Relaxed structures: Ni7Pt

In Ni7Pt, one Ni atom in 28 (next to 12 Ni) was replaced by Al, Cu or Pd. All runs used one cell of 32 atoms, in which the atoms and the lattice relaxed.

Ni7Pt (Fm-3m), spin-polarized, relaxed in PBE (Quantum ESPRESSO):
{"group": "Fm-3m", "cell": {"a": 7.183}, "sites": [["Ni", "4b", 0, 0, 0.5], ["Ni", "24d", 0, 0.25, 0.25], ["Pt", "4a", 0, 0, 0]]}

Al substituting for Ni (next to 12 Ni) in Ni7Pt (Fm-3m), 1 in 28, spin-polarized, relaxed in PBE (Quantum ESPRESSO):
{"group": "Pm-3m", "cell": {"a": 7.192}, "sites": [["Al", "1b", 0.5, 0.5, 0.5], ["Ni", "3d", 0, 0, 0.5], ["Ni", "12i", 0, 0.2497, 0.2497], ["Ni", "12j", 0.2485, 0.2485, 0.5], ["Pt", "1a", 0, 0, 0], ["Pt", "3c", 0, 0.5, 0.5]]}

Cu substituting for Ni (next to 12 Ni) in Ni7Pt (Fm-3m), 1 in 28, spin-polarized, relaxed in PBE (Quantum ESPRESSO):
{"group": "Pm-3m", "cell": {"a": 7.189}, "sites": [["Cu", "1b", 0.5, 0.5, 0.5], ["Ni", "3d", 0, 0, 0.5], ["Ni", "12i", 0, 0.2498, 0.2498], ["Ni", "12j", 0.2482, 0.2482, 0.5], ["Pt", "1a", 0, 0, 0], ["Pt", "3c", 0, 0.5, 0.5]]}

Pd substituting for Ni (next to 12 Ni) in Ni7Pt (Fm-3m), 1 in 28, spin-polarized, relaxed in PBE (Quantum ESPRESSO):
{"group": "Pm-3m", "cell": {"a": 7.211}, "sites": [["Ni", "3d", 0, 0, 0.5], ["Ni", "12i", 0, 0.2495, 0.2495], ["Ni", "12j", 0.2451, 0.2451, 0.5], ["Pd", "1b", 0.5, 0.5, 0.5], ["Pt", "1a", 0, 0, 0], ["Pt", "3c", 0, 0.5, 0.5]]}
